Relaxed structures from a DFT study of La on Ce's site in CeO2 (Fm-3m)

They can include metastable forms and reference structures, such as a clean host or a free molecule. Learned potentials proposed many of the starting structures, and made any amorphous part.

A periodic cell (Ce19LaO40, charge +2, net moment 1 μB), relaxed in HSE06:
60
Lattice="-2.7188 5.4377 8.1565 8.1565 5.4377 2.7188 -8.1565 5.4377 -2.7188" pbc="T T T"
O -4.083 4.045 -1.33
O -6.748 6.826 -1.286
O -4.067 6.79 -1.344
Ce -5.457 5.454 0.005
Ce -2.721 8.14 -0.012
La -0.018 10.839 0.042
Ce -2.72 3.007 0.25
O -1.234 6.85 1.311
O 1.641 6.761 1.332
O 1.297 4.05 1.373
O -4.104 4.17 1.4
O -1.366 4.211 1.433
O -6.785 6.777 1.412
O -4.027 6.843 1.406
O -4.148 9.522 1.352
O -1.478 9.495 1.404
O 1.365 9.464 1.363
Ce 0.03 8.173 2.689
Ce -2.757 10.889 2.676
Ce -0.018 2.716 2.755
Ce 2.621 5.304 2.783
Ce -2.682 5.529 2.771
Ce -5.43 8.123 2.758
O 4.009 6.831 3.972
O -1.348 6.856 4.034
O -9.456 9.479 4.038
O 1.353 9.483 4.037
O -4.127 12.174 4.017
O 1.327 4.041 4.099
O -1.386 4.114 4.099
O 1.31 6.734 4.071
O 6.731 6.939 4.119
O -6.77 9.466 4.083
O -4.058 9.489 4.071
O -1.349 9.551 4.075
O -1.371 12.239 4.079
O -4.055 6.738 4.173
Ce -0.044 5.431 5.441
Ce 2.662 8.047 5.362
Ce -2.619 8.279 5.355
Ce -5.453 10.852 5.446
Ce -0.006 10.889 5.413
Ce -2.731 13.546 5.404
O -1.498 6.892 6.728
O 1.342 9.383 6.703
O 4.076 9.411 6.702
O -4.772 6.744 6.827
O 1.279 6.719 6.811
O -4.03 9.434 6.848
O -1.323 9.581 6.79
O -4.085 12.164 6.76
O -1.388 12.267 6.776
O 1.335 12.147 6.862
Ce 2.703 10.557 7.897
Ce -2.668 10.901 8.131
Ce -0.055 13.664 8.062
Ce -0.059 8.116 8.172
O 4.016 9.429 9.399
O 1.287 9.543 9.454
O 2.074 12.219 9.515

A periodic cell (Ce19LaO40, charge +1), relaxed in DD-RSH-CAM:
60
Lattice="-2.7188 5.4377 8.1565 8.1565 5.4377 2.7188 -8.1565 5.4377 -2.7188" pbc="T T T"
O -4.092 4.083 -1.345
O -6.743 6.838 -1.307
Ce -5.459 5.452 -0.009
Ce -2.715 8.129 -0.017
La -0.05 10.847 0.029
Ce -2.734 2.921 0.185
O -1.234 6.83 1.317
O 1.643 6.769 1.343
O -4.127 9.511 1.349
O -4.111 4.13 1.376
O 1.302 4.066 1.371
O -1.38 4.175 1.402
O -6.786 6.804 1.383
O -4.03 6.819 1.38
O -1.468 9.482 1.415
O 1.366 9.464 1.375
Ce -0.012 2.722 2.742
Ce -2.69 5.492 2.748
Ce -5.428 8.132 2.738
Ce 0.03 8.167 2.695
Ce -2.751 10.889 2.691
Ce 2.674 5.336 2.772
O -1.351 6.818 4.027
O -9.434 9.472 4.038
O -1.373 4.09 4.087
O 1.351 4.079 4.087
O -4.056 6.765 4.123
O 1.32 6.771 4.071
O 4.015 6.813 4.054
O -6.761 9.476 4.075
O -4.062 9.51 4.064
O -1.361 9.515 4.085
O 1.343 9.51 4.057
O -4.117 12.205 4.059
O -1.367 12.214 4.098
O 6.739 6.925 4.162
Ce -0.034 5.439 5.429
Ce 2.674 8.087 5.391
Ce -2.647 8.258 5.352
Ce -5.45 10.86 5.45
Ce -0.005 10.89 5.42
Ce -2.728 13.549 5.417
O -1.495 6.881 6.707
O 1.353 9.423 6.736
O 4.08 9.46 6.719
O 1.286 6.739 6.805
O -4.025 9.45 6.83
O -1.323 9.566 6.791
O -6.781 12.223 6.8
O -4.088 12.161 6.777
O 1.328 12.168 6.8
O -1.391 12.258 6.793
O -4.783 6.714 6.86
Ce 2.7 10.646 7.963
Ce -2.676 10.884 8.132
Ce -0.021 13.658 8.072
Ce -0.051 8.126 8.171
O 4.026 9.398 9.404
O 1.286 9.5 9.471
O 1.921 12.208 9.522

A periodic cell (Ce19LaO40, charge -1), relaxed in DD-RSH-CAM:
60
Lattice="-2.7188 5.4377 8.1565 8.1565 5.4377 2.7188 -8.1565 5.4377 -2.7188" pbc="T T T"
O -6.731 6.858 -1.292
La 0 0.001 0.001
Ce -2.722 2.726 -0.005
Ce -5.436 5.44 0.006
Ce 0.001 5.439 0.001
Ce -2.722 8.152 -0.005
O -4.082 4.078 1.345
O -1.364 4.091 1.345
O -4.082 6.8 1.347
O -1.364 6.786 1.344
O 1.345 4.091 1.365
O 4.05 4.083 1.369
O -6.797 6.795 1.391
O 1.345 6.785 1.365
O 4.052 6.794 1.369
O -4.108 9.519 1.358
O -1.425 9.456 1.426
O 1.427 9.456 1.427
Ce -0.005 2.725 2.724
Ce -2.715 5.438 2.707
Ce 2.707 5.439 2.716
Ce -0.004 8.15 2.723
Ce -5.437 8.158 2.72
Ce -2.723 10.875 2.72
O -4.076 6.795 4.049
O -9.447 9.456 4.014
O -1.367 4.083 4.05
O 1.346 4.078 4.084
O -1.368 6.794 4.051
O 1.347 6.799 4.084
O 4.049 6.795 4.079
O 6.73 6.859 4.145
O -6.766 9.519 4.08
O -4.063 9.515 4.074
O -1.349 9.52 4.107
O 1.359 9.52 4.109
O -4.063 12.237 4.073
O -1.35 12.231 4.107
Ce 0.006 5.439 5.437
Ce -2.712 8.164 5.435
Ce 2.72 8.158 5.439
Ce -5.424 10.876 5.441
Ce -2.713 13.59 5.434
Ce -0.002 10.877 5.451
O -4.143 6.859 6.73
O -1.291 6.858 6.731
O 1.391 6.795 6.799
O -6.769 9.521 6.789
O -4.062 9.529 6.793
O -1.353 9.53 6.814
O 1.365 9.515 6.812
O 4.08 9.52 6.767
O -6.767 12.231 6.788
O -4.062 12.223 6.792
O -1.353 12.224 6.812
O 1.366 12.236 6.813
Ce 0.005 8.163 8.162
Ce 2.719 10.875 8.152
Ce 0.005 13.588 8.163
O 4.014 9.456 9.45

A periodic cell (Ce19LaO40, net moment 1 μB), relaxed in DD-RSH-CAM:
60
Lattice="-2.7188 5.4377 8.1565 8.1565 5.4377 2.7188 -8.1565 5.4377 -2.7188" pbc="T T T"
O -4.029 4.08 -1.342
O -6.74 6.846 -1.316
O -4.192 6.815 -1.337
Ce -2.69 2.7 -0.012
Ce -0.007 5.444 0.008
Ce -2.759 8.138 0.002
Ce -5.39 5.325 0.076
O -6.784 6.811 1.34
O -1.358 6.789 1.349
O -4.129 9.491 1.345
O -4.077 4.048 1.352
O -1.368 4.101 1.364
O 1.355 4.064 1.366
O -4.066 6.761 1.37
O 1.345 6.77 1.366
O 4.053 6.801 1.353
O -1.446 9.45 1.414
O 1.429 9.451 1.43
Ce 2.71 5.436 2.704
Ce -2.715 5.457 2.726
Ce -0.007 8.141 2.721
Ce -5.445 8.158 2.712
Ce -2.715 10.863 2.714
Ce -0.064 2.796 2.783
O -9.444 9.455 4.009
O -1.376 4.093 4.063
O 1.324 4.099 4.103
O -4.08 6.807 4.057
O -1.363 6.8 4.061
O 1.366 6.804 4.083
O 4.093 6.772 4.072
O 6.81 6.86 4.143
O -6.768 9.527 4.099
O -4.066 9.526 4.074
O -1.342 9.533 4.09
O 1.373 9.515 4.114
O -4.061 12.232 4.074
O -1.357 12.251 4.113
Ce 2.744 8.133 5.439
Ce -2.711 8.172 5.429
Ce -5.432 10.859 5.442
Ce -0.009 10.902 5.424
Ce -2.736 13.581 5.441
Ce 0.014 5.453 5.452
O -4.142 6.843 6.729
O -1.29 6.877 6.747
O 1.404 6.81 6.801
O -4.044 9.514 6.798
O 1.366 9.523 6.793
O 4.075 9.521 6.773
O -1.336 9.556 6.789
O -4.135 12.21 6.794
O -1.388 12.233 6.816
O 1.35 12.241 6.783
Ce 0.047 8.242 8.065
Ce 2.72 10.888 8.142
La -2.749 16.245 8.102
Ce 0 13.582 8.158
O 4.024 9.449 9.456
O 1.348 9.54 9.496

A periodic cell (Ce19LaO40, charge +3), relaxed in DD-RSH-CAM:
60
Lattice="-2.7188 5.4377 8.1565 8.1565 5.4377 2.7188 -8.1565 5.4377 -2.7188" pbc="T T T"
La -8.109 5.426 -2.7
O -4.117 6.839 -1.337
O -6.832 6.966 -1.247
Ce -2.794 2.907 -0.109
Ce -2.767 8.132 0.022
Ce -5.514 5.477 0.059
O -1.302 4.04 1.321
O 1.3 6.884 1.265
O -4.088 4.099 1.355
O 4.105 4.145 1.401
O 1.456 4.26 1.391
O -4.2 6.785 1.426
O -1.421 6.759 1.377
O -7.03 6.859 1.437
O 4.029 6.889 1.377
O -4.176 9.447 1.371
O -1.465 9.452 1.446
O 1.412 9.519 1.492
Ce 0.239 3.108 2.736
Ce 2.792 5.56 2.688
Ce 0.006 8.156 2.736
Ce -2.725 5.473 2.758
Ce -5.531 8.087 2.806
Ce -2.962 10.517 2.755
O -1.374 12.266 3.369
O 1.475 6.878 4.039
O -1.342 4.096 4.096
O 1.401 4.208 4.131
O -1.315 6.828 4.093
O 4.308 6.789 4.089
O -4.19 9.412 4.111
O -9.497 9.508 4.086
O -6.839 9.522 4.104
O -3.888 12.208 4.097
O -4.051 6.763 4.164
O -1.421 9.571 4.179
O 1.364 9.555 4.168
O 6.793 6.795 4.836
Ce 2.79 8.187 5.438
Ce 0.028 5.504 5.484
Ce -2.691 8.138 5.524
Ce -5.472 10.916 5.472
Ce -2.815 13.726 5.534
Ce 0.056 10.754 5.585
O -1.394 12.241 6.573
O 1.472 6.81 6.806
O -1.255 6.869 6.776
O 4.066 9.519 6.789
O -6.795 9.595 6.795
O -4.083 9.616 6.767
O -4.126 12.296 6.831
O -4.139 6.924 6.929
O -1.352 9.522 6.89
O 1.371 9.507 6.854
O 1.36 12.21 6.859
Ce -2.75 10.951 8.111
Ce -0.033 13.64 8.146
Ce 0.039 8.188 8.193
Ce 2.727 10.915 8.216
O 4.034 9.511 9.476

A periodic cell (Ce19LaO40, charge +2, net moment 1 μB), relaxed in DD-RSH-CAM:
60
Lattice="-2.7188 5.4377 8.1565 8.1565 5.4377 2.7188 -8.1565 5.4377 -2.7188" pbc="T T T"
O -4.079 4.048 -1.335
O -6.746 6.832 -1.284
O -4.069 6.789 -1.344
Ce -5.46 5.455 0.005
Ce -2.717 8.134 -0.008
La -0.015 10.837 0.046
Ce -2.72 3.009 0.253
O -1.237 6.846 1.31
O 1.635 6.763 1.334
O 1.29 4.051 1.372
O -4.105 4.159 1.394
O -1.373 4.205 1.433
O -6.787 6.788 1.412
O -4.028 6.833 1.406
O -4.144 9.515 1.356
O -1.474 9.491 1.407
O 1.368 9.468 1.368
Ce 0.031 8.175 2.686
Ce -2.762 10.889 2.67
Ce -0.023 2.713 2.755
Ce 2.605 5.294 2.789
Ce -2.681 5.528 2.772
Ce -5.425 8.126 2.761
O -1.348 6.845 4.031
O 4.008 6.823 3.977
O -9.453 9.47 4.041
O 1.352 9.493 4.042
O -4.122 12.187 4.02
O -1.385 4.105 4.101
O 1.33 4.056 4.094
O 1.306 6.745 4.073
O 6.727 6.938 4.126
O -6.772 9.47 4.075
O -4.06 9.5 4.072
O -1.35 9.537 4.076
O -1.367 12.226 4.08
O -4.058 6.749 4.169
Ce -2.602 8.29 5.348
Ce -0.044 5.434 5.441
Ce 2.662 8.049 5.362
Ce -5.457 10.857 5.443
Ce -0.001 10.894 5.414
Ce -2.735 13.541 5.401
O -1.483 6.886 6.722
O 1.351 9.391 6.707
O 4.077 9.425 6.7
O -4.775 6.739 6.831
O 1.287 6.724 6.811
O -1.316 9.577 6.789
O -4.089 12.159 6.76
O -1.394 12.263 6.774
O -4.021 9.431 6.852
O 1.329 12.151 6.862
Ce 2.704 10.555 7.896
Ce -2.668 10.899 8.129
Ce -0.067 13.672 8.053
Ce -0.058 8.117 8.176
O 4.01 9.42 9.395
O 1.28 9.545 9.456
O 2.085 12.217 9.517
